Relaxed structures: CsSrBr3

Films of CsSrBr3 with (100) faces were cut to different thicknesses. Each has the bulk's composition, and bare surfaces. Indices refer to the conventional cell of the ordered crystal (Pnma). The in-plane lattice was held at the bulk's, and all atoms relaxed.

The (100) surface of CsSrBr3 (Pnma), 4.2 Å film, relaxed in PBEsol (Quantum ESPRESSO):
10
Lattice="11.6351 0 0 0 8.0665 0 0 0 16.4502" pbc="T T F"
Br 5.911 1.49 6.896
Br 11.542 1.49 6.896
Br 2.909 4.215 7.666
Cs 2.909 7.957 7.889
Sr 0 4.033 8.225
Sr 5.818 4.033 8.225
Cs 8.726 0.109 8.561
Br 8.726 3.852 8.784
Br 0.093 6.577 9.554
Br 5.724 6.577 9.554

The (100) surface of CsSrBr3 (Pnma), 8.4 Å film, relaxed in PBEsol (Quantum ESPRESSO):
20
Lattice="11.6351 0 0 0 8.0665 0 0 0 20.656" pbc="T T F"
Br 0.216 1.445 6.763
Br 5.602 1.445 6.763
Cs 8.726 0.18 7.685
Br 2.909 4.654 8.143
Br 8.726 3.771 8.29
Sr 0.086 3.795 8.41
Sr 5.732 3.795 8.41
Cs 2.909 0.15 8.626
Br 6.214 6.516 9.639
Br 11.239 6.516 9.639
Br 0.397 2.482 11.017
Br 5.421 2.482 11.017
Cs 8.726 4.183 12.03
Sr 5.904 7.828 12.246
Sr 11.549 7.828 12.246
Br 2.909 7.804 12.367
Br 8.726 0.62 12.513
Cs 2.909 4.214 12.971
Br 6.033 5.478 13.893
Br 11.419 5.478 13.893

The (100) surface of CsSrBr3 (Pnma), 12.6 Å film, relaxed in PBEsol (Quantum ESPRESSO):
30
Lattice="11.6351 0 0 0 8.0665 0 0 0 24.8618" pbc="T T F"
Br 0.129 1.389 6.896
Br 5.689 1.389 6.896
Br 2.909 4.769 7.718
Br 8.726 4.03 8.156
Cs 8.726 0.263 8.266
Sr 0.117 3.916 8.258
Sr 5.701 3.916 8.258
Cs 2.909 0.156 8.7
Br 6.087 6.427 9.927
Br 11.366 6.427 9.927
Br 0.467 2.501 10.836
Br 5.351 2.501 10.836
Cs 8.726 4.231 11.773
Br 8.726 0.592 12.28
Sr 0 0 12.431
Sr 5.818 0 12.431
Br 2.909 7.475 12.582
Cs 2.909 3.836 13.089
Br 6.285 5.565 14.026
Br 11.168 5.565 14.026
Br 0.269 1.639 14.935
Br 5.548 1.639 14.935
Cs 8.726 7.911 16.162
Sr 5.934 4.15 16.603
Sr 11.519 4.15 16.603
Cs 2.909 7.804 16.596
Br 2.909 4.037 16.706
Br 8.726 3.298 17.144
Br 5.947 6.678 17.966
Br 11.506 6.678 17.966

The (100) surface of CsSrBr3 (Pnma), 16.8 Å film, relaxed in PBEsol (Quantum ESPRESSO):
40
Lattice="11.6351 0 0 0 8.0665 0 0 0 29.0676" pbc="T T F"
Br 0.154 1.394 6.871
Br 5.663 1.394 6.871
Br 2.909 4.731 7.832
Cs 8.726 0.217 8.109
Br 8.726 3.925 8.179
Sr 0.106 3.882 8.309
Sr 5.711 3.882 8.309
Cs 2.909 0.139 8.662
Br 6.192 6.415 9.914
Br 11.261 6.415 9.914
Br 0.431 2.495 10.892
Br 5.387 2.495 10.892
Cs 8.726 4.223 11.834
Br 2.909 7.381 12.255
Br 8.726 0.588 12.412
Sr 0.019 8.011 12.424
Sr 5.798 8.011 12.424
Cs 2.909 3.883 13.081
Br 6.304 5.593 14.132
Br 11.149 5.593 14.132
Br 0.486 1.56 14.935
Br 5.332 1.56 14.935
Cs 8.726 7.916 15.986
Sr 5.837 3.977 16.643
Sr 11.616 3.977 16.643
Br 2.909 4.622 16.656
Br 8.726 3.347 16.812
Cs 2.909 0.19 17.234
Br 6.248 6.528 18.175
Br 11.205 6.528 18.175
Br 0.374 2.382 19.154
Br 5.443 2.382 19.154
Cs 8.726 4.172 20.406
Sr 5.924 7.915 20.758
Sr 11.529 7.915 20.758
Br 2.909 7.958 20.889
Cs 2.909 4.25 20.958
Br 8.726 0.698 21.235
Br 5.972 5.428 22.197
Br 11.481 5.428 22.197
